Monoclinic Ca3Fe2CuO6 from first principles

Ca3Fe2CuO6 was derived from CaCuO2 (P4/mmm) by replacing 66.7% of the Cu by Fe in an ordered pattern.

Our DFT code relaxed the cell in r2SCAN, with our DFT code's soft PAW datasets, plane waves to 500 eV, Gaussian smearing of 0.1 eV. A copy was also relaxed with PBEsol (our DFT code).

Computing times, on virtual CPUs of a shared AMD EPYC server
Method | k-points | One run
r2SCAN (our DFT code) | 7×7×5 | 2.4 min on 1 CPU
PBEsol (our DFT code) | 7×7×5 | 87 s on 1 CPU
MS-B86bl (VASP) | 7×7×5 | not given
One run is the wall time to compute the 12-atom cell from scratch, at fixed geometry with those k-points, plus any analysis of its bands, orbitals and charges, which differs between methods.

r2SCAN tends to overstate a metal's moments. r2SCAN often misses the gap of magnetic compounds like this one. Bulk Ca3Fe2CuO6 was computed with parallel spins. At its relaxed geometry under PBEsol, the lower of two antiparallel starts ends about 25 meV per magnetic atom higher, and no other order was tried. That test may not hold for r2SCAN, which finds much larger moments.

Property | Method and value
Formation energy (eV/atom) | r2SCAN gives −2.205, PBEsol gives −2.009
Spin moment per atom (μB) | r2SCAN gives 0.58, PBEsol gives 0.47
Volume per atom (Å³) | r2SCAN gives 12.00, PBEsol gives 11.39
Bulk modulus (GPa) | PBEsol gives 116

It has no band gap in r2SCAN. The hybrid HSE06 in our DFT code has no result, as its electronic state failed the program's own checks. PBEsol+DMFT in the program w2dynamics has no result, as it moved more charge than its fixed density allows.

At 0 K, r2SCAN finds no imaginary vibration at the zone centre. Its r2SCAN energy of mixing from CaCuO2 and CaFeO2 in the P4/mmm structure is −39 meV/atom.

The crystal is monoclinic (C2/m). Its primitive cell in fractional coordinates:
a, b, c = 5.013, 5.013, 6.362 Å; α, β, γ = 98.82°, 98.82°, 66.38°
O 0 0.5 0
O 0.3423 0.831 0.3284
O 0.6577 0.169 0.6716
O 0.5 0 0
O 0.831 0.3423 0.3284
O 0.169 0.6577 0.6716
Ca 0 0 0
Ca 0.3326 0.3326 0.3394
Ca 0.6674 0.6674 0.6606
Fe 0.3339 0.3339 0.8324
Fe 0.6661 0.6661 0.1676
Cu 0 0 0.5